Relaxed structures: CdZn3SSe3

In CdZn3SSe3, every Cd atom was replaced by Sn, Hg or Pb. Each began in the structure of CdZn3SSe3, and the atoms and the lattice relaxed within its symmetry.

CdZn3SSe3 (P3m1), relaxed in HSE06:
{"group": "P3m1", "cell": {"a": 4.046, "c": 13.381}, "sites": [["Cd", "1a", 0, 0, 0.7564], ["S", "1c", "2/3", "1/3", 0.1918], ["Se", "1a", 0, 0, 0.4278], ["Se", "1a", 0, 0, 0.9537], ["Se", "1c", "2/3", "1/3", 0.6726], ["Zn", "1a", 0, 0, 0.2429], ["Zn", "1c", "2/3", "1/3", 0.0161], ["Zn", "1c", "2/3", "1/3", 0.4886]]}

SnZn3SSe3 (P3m1), unstable to distortion according to a learned potential, relaxed in PBEsol:
{"group": "P3m1", "cell": {"a": 3.944, "c": 14.387}, "sites": [["S", "1c", "2/3", "1/3", 0.2017], ["Se", "1a", 0, 0, 0.4182], ["Se", "1a", 0, 0, 0.9787], ["Se", "1c", "2/3", "1/3", 0.6455], ["Sn", "1a", 0, 0, 0.7562], ["Zn", "1a", 0, 0, 0.2422], ["Zn", "1c", "2/3", "1/3", 0.036], ["Zn", "1c", "2/3", "1/3", 0.4715]]}

SnZn3SSe3 (P3m1), unstable to distortion according to a learned potential, relaxed in r2SCAN:
{"group": "P3m1", "cell": {"a": 3.971, "c": 14.547}, "sites": [["S", "1c", "2/3", "1/3", 0.2029], ["Se", "1a", 0, 0, 0.4187], ["Se", "1a", 0, 0, 0.9812], ["Se", "1c", "2/3", "1/3", 0.645], ["Sn", "1a", 0, 0, 0.7537], ["Zn", "1a", 0, 0, 0.242], ["Zn", "1c", "2/3", "1/3", 0.0366], ["Zn", "1c", "2/3", "1/3", 0.47]]}

HgZn3SSe3 (P3m1), relaxed in PBEsol:
{"group": "P3m1", "cell": {"a": 3.999, "c": 13.296}, "sites": [["Hg", "1a", 0, 0, 0.7601], ["S", "1c", "2/3", "1/3", 0.1918], ["Se", "1a", 0, 0, 0.4263], ["Se", "1a", 0, 0, 0.9556], ["Se", "1c", "2/3", "1/3", 0.6697], ["Zn", "1a", 0, 0, 0.2424], ["Zn", "1c", "2/3", "1/3", 0.0171], ["Zn", "1c", "2/3", "1/3", 0.487]]}

HgZn3SSe3 (P3m1), relaxed in r2SCAN:
{"group": "P3m1", "cell": {"a": 4.023, "c": 13.395}, "sites": [["Hg", "1a", 0, 0, 0.7602], ["S", "1c", "2/3", "1/3", 0.1916], ["Se", "1a", 0, 0, 0.4261], ["Se", "1a", 0, 0, 0.9559], ["Se", "1c", "2/3", "1/3", 0.6691], ["Zn", "1a", 0, 0, 0.2429], ["Zn", "1c", "2/3", "1/3", 0.0173], ["Zn", "1c", "2/3", "1/3", 0.4869]]}

PbZn3SSe3 (P3m1), unstable to distortion according to a learned potential, relaxed in HSE06:
{"group": "P3m1", "cell": {"a": 4.027, "c": 14.537}, "sites": [["Pb", "1a", 0, 0, 0.7554], ["S", "1c", "2/3", "1/3", 0.2024], ["Se", "1a", 0, 0, 0.4187], ["Se", "1a", 0, 0, 0.9806], ["Se", "1c", "2/3", "1/3", 0.6448], ["Zn", "1a", 0, 0, 0.2423], ["Zn", "1c", "2/3", "1/3", 0.0363], ["Zn", "1c", "2/3", "1/3", 0.4695]]}

PbZn3SSe3 (P3m1), unstable to distortion according to a learned potential, relaxed in PBEsol:
{"group": "P3m1", "cell": {"a": 3.972, "c": 14.374}, "sites": [["Pb", "1a", 0, 0, 0.7573], ["S", "1c", "2/3", "1/3", 0.2019], ["Se", "1a", 0, 0, 0.4178], ["Se", "1a", 0, 0, 0.9799], ["Se", "1c", "2/3", "1/3", 0.6434], ["Zn", "1a", 0, 0, 0.2425], ["Zn", "1c", "2/3", "1/3", 0.0367], ["Zn", "1c", "2/3", "1/3", 0.4703]]}

PbZn3SSe3 (P3m1), unstable to distortion according to a learned potential, relaxed in r2SCAN:
{"group": "P3m1", "cell": {"a": 3.999, "c": 14.498}, "sites": [["Pb", "1a", 0, 0, 0.7559], ["S", "1c", "2/3", "1/3", 0.2024], ["Se", "1a", 0, 0, 0.4182], ["Se", "1a", 0, 0, 0.9811], ["Se", "1c", "2/3", "1/3", 0.6432], ["Zn", "1a", 0, 0, 0.2426], ["Zn", "1c", "2/3", "1/3", 0.037], ["Zn", "1c", "2/3", "1/3", 0.4696]]}

PbZn3SSe3 (P3m1), held on the lattice of CdZn3SSe3, relaxed in HSE06:
{"group": "P3m1", "cell": {"a": 4.046, "c": 13.381}, "sites": [["Pb", "1a", 0, 0, 0.7584], ["S", "1c", "2/3", "1/3", 0.2061], ["Se", "1a", 0, 0, 0.4208], ["Se", "1a", 0, 0, 0.984], ["Se", "1c", "2/3", "1/3", 0.6458], ["Zn", "1a", 0, 0, 0.2374], ["Zn", "1c", "2/3", "1/3", 0.0336], ["Zn", "1c", "2/3", "1/3", 0.464]]}

PbZn3SSe3 (P3m1), held on the lattice of CdZn3SSe3, relaxed in PBEsol:
{"group": "P3m1", "cell": {"a": 3.993, "c": 13.254}, "sites": [["Pb", "1a", 0, 0, 0.7602], ["S", "1c", "2/3", "1/3", 0.2064], ["Se", "1a", 0, 0, 0.4199], ["Se", "1a", 0, 0, 0.9844], ["Se", "1c", "2/3", "1/3", 0.6446], ["Zn", "1a", 0, 0, 0.2365], ["Zn", "1c", "2/3", "1/3", 0.0339], ["Zn", "1c", "2/3", "1/3", 0.4641]]}

PbZn3SSe3 (P3m1), held on the lattice of CdZn3SSe3, relaxed in r2SCAN:
{"group": "P3m1", "cell": {"a": 4.02, "c": 13.347}, "sites": [["Pb", "1a", 0, 0, 0.7593], ["S", "1c", "2/3", "1/3", 0.2059], ["Se", "1a", 0, 0, 0.4203], ["Se", "1a", 0, 0, 0.9845], ["Se", "1c", "2/3", "1/3", 0.6446], ["Zn", "1a", 0, 0, 0.2375], ["Zn", "1c", "2/3", "1/3", 0.0338], ["Zn", "1c", "2/3", "1/3", 0.4642]]}
